Tetragonal ZrNbPt12Sb2 from first principles

ZrNbPt12Sb2 was derived from ZrPd6Sb (P4/mmm) by replacing 50% of the Zr by Nb in an ordered pattern, then replacing Pd by Pt.

Method
The geometry is from r2SCAN (our DFT code, 500 eV cutoff) under symmetry constraints. Values from the hybrid HSE06 (our DFT code) and PBEsol (our DFT code) follow a separate relaxation.

Computing times, on virtual CPUs of a shared AMD EPYC server
Method | k-points | One run
r2SCAN (our DFT code) | 6×6×6 | 2.2 min on 1 CPU
PBEsol (our DFT code) | 6×6×6 | 84 s on 1 CPU
MS-PBEl (VASP) | 6×6×6 | not given
r2SCAN (our DFT code, second run) | 6×6×6 | 1.7 min on 2 CPUs
HSE06 (our DFT code) | 6×6×6 | 62 s on 16 CPUs
PBEsol+DMFT (w2dynamics) | 6×6×6 | not given
One run is the wall time to compute the 16-atom cell from scratch, at fixed geometry with those k-points, plus any analysis of its bands, orbitals and charges, which differs between methods. DMFT's k-points and times are for primitive cells, which can have fewer atoms, and one run covers its bands and all the iterations of its loop.

HSE06 tends to make a metal's bands too wide and its moments too large, so a GGA is often nearer to measurement. The density of states is a broadened average over interpolated bands, and can be 20% or more from the value at the Fermi level itself.

Structure
data_ZrNbPt12Sb2
_symmetry_space_group_name_H-M 'I4/mmm'
_symmetry_Int_Tables_number 139
_cell_length_a 8.098
_cell_length_b 8.098
_cell_length_c 7.981
_cell_angle_alpha 90
_cell_angle_beta 90
_cell_angle_gamma 90
loop_
_atom_site_label
_atom_site_fract_x
_atom_site_fract_y
_atom_site_fract_z
Nb1 0 0 0
Zr1 0 0 0.5
Pt1 0.2487 0.2487 0
Pt2 0 0.2423 0.2476
Sb1 0 0.5 0

Stability
At 0 K, PBEsol finds no imaginary vibration at the zone centre.

Properties
Formation energy (eV/atom): r2SCAN gives −0.494, HSE06 gives −0.621, PBEsol gives −0.487
Volume per atom (Å³): r2SCAN gives 16.35, HSE06 gives 16.17, PBEsol gives 16.08
Bulk modulus (GPa): r2SCAN gives 219, PBEsol gives 231
Density of states within 0.4 eV of E_F (states/eV per atom): r2SCAN gives 0.58, HSE06 gives 0.44, PBEsol gives 0.63
Shear modulus (GPa): r2SCAN gives 55, PBEsol gives 63
Debye temperature from elasticity (K): r2SCAN gives 235, PBEsol gives 251

It has no band gap in r2SCAN. It has none in HSE06 either. Dynamical mean-field theory (PBEsol+DMFT in w2dynamics; U = 3 eV and J = 0.48 eV on Nb d; a static U of 2 eV on Sb p) describes the paramagnet at 600 K. Such results depend on U and J, and some true Mott insulators stay metals. The paramagnet is a Fermi liquid. It has a mass enhancement of 1.0 and no large unscreened d moment.